Relaxed structures: Zr2RuFeSe2

Films of Zr2RuFeSe2 with (11-20) faces were cut to different thicknesses. Each has the bulk's composition, and bare surfaces. Indices refer to the conventional cell of the ordered crystal (R3m). On the cubic axes of the simpler crystal in which Fe and Ru aren't told apart, (11-20) is of the type {110}. The in-plane lattice was held at the bulk's, and all atoms relaxed.

The (11-20) surface of Zr2RuFeSe2 (R3m), 4.2 Å film, relaxed in PBE (Quantum ESPRESSO) (doubtful):
12
Lattice="7.3494 -0.0003 0 -2.4224 6.8956 0 0 0 15.1088" pbc="T T F"
Se 3.758 0.042 6.479
Se 6.04 3.39 6.463
Zr 3.607 5.163 6.541
Zr 1.276 1.788 6.565
Ru -1.187 6.039 6.645
Fe 3.728 2.54 6.738
Fe 2.517 5.988 8.371
Ru 0.025 2.591 8.463
Zr 0.065 5.236 8.544
Zr 4.818 1.716 8.567
Se 2.547 3.489 8.63
Se 4.829 6.837 8.646

The (11-20) surface of Zr2RuFeSe2 (R3m), 6.3 Å film, relaxed in PBE (Quantum ESPRESSO) (doubtful):
18
Lattice="7.3494 -0.0003 0 -2.4224 6.8956 0 0 0 17.2177" pbc="T T F"
Se 6.044 3.385 6.415
Se 3.775 0.022 6.516
Zr 1.277 1.78 6.502
Zr 3.622 5.152 6.561
Ru -1.244 6.07 6.62
Fe 3.668 2.592 6.684
Zr 4.847 1.719 8.609
Ru 0.116 2.544 8.609
Se 2.517 3.464 8.609
Zr 0.063 5.229 8.609
Fe 2.588 5.94 8.609
Se 4.835 6.883 8.609
Fe 3.668 2.592 10.534
Ru -1.244 6.07 10.597
Se 3.775 0.022 10.701
Zr 1.277 1.78 10.716
Zr 3.622 5.152 10.657
Se 6.044 3.385 10.803

The (11-20) surface of Zr2RuFeSe2 (R3m), 8.4 Å film, relaxed in PBE (Quantum ESPRESSO) (doubtful):
24
Lattice="7.3494 -0.0003 0 -2.4224 6.8956 0 0 0 19.3265" pbc="T T F"
Se 6.03 3.382 6.416
Se 3.775 0.038 6.519
Zr 1.275 1.786 6.503
Zr 3.608 5.158 6.559
Ru -1.264 6.079 6.607
Fe 3.657 2.598 6.716
Zr 0.087 5.203 8.537
Zr 4.874 1.702 8.607
Ru 0.087 2.562 8.598
Se 2.522 3.464 8.621
Fe 2.539 5.974 8.59
Se 4.835 6.875 8.594
Se 3.734 0.016 10.705
Fe 3.75 2.526 10.737
Se 6.046 3.427 10.732
Zr 3.662 5.149 10.719
Ru -1.124 6.009 10.728
Zr 1.298 1.755 10.789
Fe 2.446 6.046 12.61
Ru -0.053 2.632 12.72
Zr 4.819 1.71 12.767
Se 2.564 3.485 12.808
Zr 0.064 5.233 12.824
Se 4.819 6.83 12.911
